Relaxed structures: FeNi7

One point defect at a time was put into FeNi7: Fe vacancy; Ni vacancy (next to 2 Fe and 10 Ni). The perfect cell has 32 atoms. Its lattice was held, and the atoms relaxed.

FeNi7 (I4/mmm), spin-polarized, relaxed in r2SCAN:
{"group": "I4/mmm", "cell": {"a": 3.495, "c": 13.98}, "sites": [["Fe", "2a", 0, 0, 0], ["Ni", "2b", 0, 0, 0.5], ["Ni", "4e", 0, 0, 0.2518], ["Ni", "8g", 0, 0.5, 0.1253]]}

A neutral Fe vacancy in FeNi7 (I4/mmm), 32-atom cell, spin-polarized, relaxed in r2SCAN:
{"group": "C2/m", "cell": {"a": 9.887, "b": 9.887, "c": 7.414, "beta": 109.47}, "sites": [["Fe", "2b", 0, 0.5, 0], ["Fe", "4e", 0.25, 0.25, 0], ["Ni", "4g", 0, 0.2462, 0], ["Ni", "4i", 0.1255, 0, 0.5024], ["Ni", "4i", 0.1259, 0.5, 0.5033], ["Ni", "4i", 0.2462, 0, 0], ["Ni", "8j", 0.0609, 0.1236, 0.75], ["Ni", "8j", 0.0628, 0.3747, 0.7501], ["Ni", "8j", 0.1247, 0.2499, 0.4987], ["Ni", "8j", 0.1857, 0.1234, 0.249], ["Ni", "8j", 0.1877, 0.3746, 0.2506]]}

A neutral Fe vacancy in FeNi7 (I4/mmm), 32-atom cell, spin-polarized, relaxed in PBEsol:
{"group": "C2/m", "cell": {"a": 9.836, "b": 9.836, "c": 7.359, "beta": 109.52}, "sites": [["Fe", "2b", 0, 0.5, 0], ["Fe", "4e", 0.25, 0.25, 0], ["Ni", "4g", 0, 0.2468, 0], ["Ni", "4i", 0.1255, 0, 0.5024], ["Ni", "4i", 0.126, 0.5, 0.5033], ["Ni", "4i", 0.2468, 0, 0.9998], ["Ni", "8j", 0.0614, 0.1238, 0.7515], ["Ni", "8j", 0.0632, 0.3747, 0.7513], ["Ni", "8j", 0.1247, 0.2499, 0.4985], ["Ni", "8j", 0.1855, 0.1236, 0.2476], ["Ni", "8j", 0.1874, 0.3745, 0.2493]]}

A neutral Ni vacancy (next to 2 Fe and 10 Ni) in FeNi7 (I4/mmm), 32-atom cell, spin-polarized, relaxed in r2SCAN:
31
Lattice="0 -6.9909 0 6.9909 0 0 -1.7477 -1.7477 6.9902" pbc="T T T"
Ni 5.24 -5.25 0.007
Ni 1.751 -5.23 0.003
Fe 6.944 -3.497 0.047
Ni 5.242 -1.739 0.001
Fe 3.545 -3.495 0.053
Ni 5.244 -6.991 1.749
Ni 1.748 -6.992 1.755
Ni -0.009 -5.241 1.758
Ni 3.503 -5.241 1.761
Ni 1.748 -3.495 1.76
Ni -0.009 -1.75 1.756
Ni 3.505 -1.75 1.759
Ni 5.246 -1.767 3.45
Ni -0.008 -6.987 3.52
Ni 3.503 -6.99 3.521
Ni 1.749 -5.242 3.475
Ni 5.243 -5.224 3.452
Ni -0.024 -3.499 3.489
Ni 3.519 -3.496 3.489
Ni 1.745 -1.75 3.473
Ni 1.748 -6.985 5.234
Ni 5.242 -6.984 5.243
Ni -0.001 -5.24 5.243
Ni 1.748 -3.502 5.228
Ni 5.243 -3.502 5.226
Ni -0.001 -1.751 5.23
Ni 3.497 -1.751 5.22
Ni 3.496 -5.24 5.251
Ni 0.002 -3.509 6.987
Fe -1.742 -1.745 6.981
Fe 1.742 -1.749 6.987

A neutral Ni vacancy (next to 2 Fe and 10 Ni) in FeNi7 (I4/mmm), 32-atom cell, spin-polarized, relaxed in PBEsol:
31
Lattice="0 -6.9551 0 6.9551 0 0 -1.7388 -1.7388 6.9356" pbc="T T T"
Ni 1.742 -5.208 0.003
Ni 5.214 -5.213 0.013
Fe 3.517 -3.476 0.043
Fe 6.917 -3.48 0.038
Ni 5.216 -1.741 0.007
Ni 1.739 -6.956 1.731
Ni 5.217 -6.955 1.726
Ni -0.012 -5.209 1.736
Ni 3.489 -5.209 1.738
Ni 1.739 -3.477 1.736
Ni -0.012 -1.746 1.734
Ni 3.49 -1.746 1.736
Ni 1.738 -5.214 3.445
Ni 5.216 -5.195 3.421
Ni 5.218 -1.761 3.418
Ni 1.737 -1.741 3.443
Ni -0.008 -6.952 3.492
Ni 3.486 -6.955 3.491
Ni -0.022 -3.481 3.465
Ni 3.499 -3.478 3.465
Ni 1.741 -6.95 5.204
Ni 5.213 -6.95 5.206
Ni -0.001 -5.213 5.217
Ni 3.479 -5.214 5.213
Ni 1.74 -3.482 5.197
Ni 5.214 -3.482 5.195
Ni -0.002 -1.742 5.198
Ni 3.48 -1.742 5.195
Fe -1.736 -8.691 6.929
Ni 0.001 -3.486 6.935
Fe 1.736 -1.74 6.933
